Relaxed structures: TaGeSi

Films of TaGeSi with (010) faces were cut to different thicknesses. Each has the bulk's composition, and bare surfaces. Indices refer to the conventional cell of the ordered crystal (Fdd2). The in-plane lattice was held at the bulk's, and all atoms relaxed.

TaGeSi (Fdd2), relaxed in LDA (GPAW):
{"group": "Fdd2", "cell": {"a": 4.825, "b": 8.703, "c": 8.485}, "sites": [["Ge", "8a", 0, 0, 0.0953], ["Si", "8a", 0, 0, 0.4059], ["Ta", "8a", 0, 0, 0.7488]]}

The (010) surface of TaGeSi (Fdd2), 4.4 Å film, relaxed in LDA (GPAW):
6
Lattice="4.8807 -0.0004 0 -2.3845 4.1945 0 0 0 15.1757" pbc="T T F"
Ge 1.869 2.608 6.207
Si -0.563 3.66 6.539
Ta -0.599 1.072 6.766
Ta 1.842 1.072 8.409
Si 1.877 3.66 8.637
Ge -0.571 2.608 8.969

The (010) surface of TaGeSi (Fdd2), 6.5 Å film, relaxed in LDA (GPAW):
9
Lattice="4.8807 -0.0004 0 -2.3845 4.1945 0 0 0 17.3514" pbc="T T F"
Ge 1.976 2.341 6.337
Si -0.519 3.822 6.418
Ta -0.454 0.972 6.596
Ta 1.703 0.968 8.676
Ge -0.585 2.443 8.676
Si 1.762 3.777 8.676
Ta -1.782 3.307 10.756
Si 0.634 1.793 10.933
Ge 3.022 0.5 11.014

The (010) surface of TaGeSi (Fdd2), 8.7 Å film, relaxed in LDA (GPAW):
12
Lattice="4.8807 -0.0004 0 -2.3845 4.1945 0 0 0 19.5271" pbc="T T F"
Ge 1.911 2.374 6.267
Si -0.613 3.932 6.406
Ta 4.285 1.02 6.602
Si 1.834 3.77 8.64
Ta 1.837 1.068 8.674
Ge -0.518 2.516 8.653
Ge 3.115 0.418 10.874
Si 0.586 1.673 10.887
Ta -1.796 3.165 10.853
Ta 0.652 3.117 12.925
Si 3.02 1.835 13.121
Ge 0.663 0.277 13.26

The (010) surface of TaGeSi (Fdd2), 10.9 Å film, relaxed in LDA (GPAW):
15
Lattice="4.8807 -0.0004 0 -2.3845 4.1945 0 0 0 21.7028" pbc="T T F"
Ge 1.912 2.347 6.265
Si -0.611 3.956 6.389
Ta 4.285 1.009 6.612
Ge -0.52 2.523 8.632
Si 1.833 3.756 8.635
Ta 1.841 1.064 8.701
Ge 3.139 0.397 10.851
Si 0.566 1.709 10.851
Ta 3.09 3.144 10.851
Ta 0.664 3.134 13.002
Ge 0.71 0.36 13.071
Si 2.973 1.751 13.068
Ta 4.251 1.069 15.091
Si -0.49 3.743 15.314
Ge 1.803 2.54 15.438
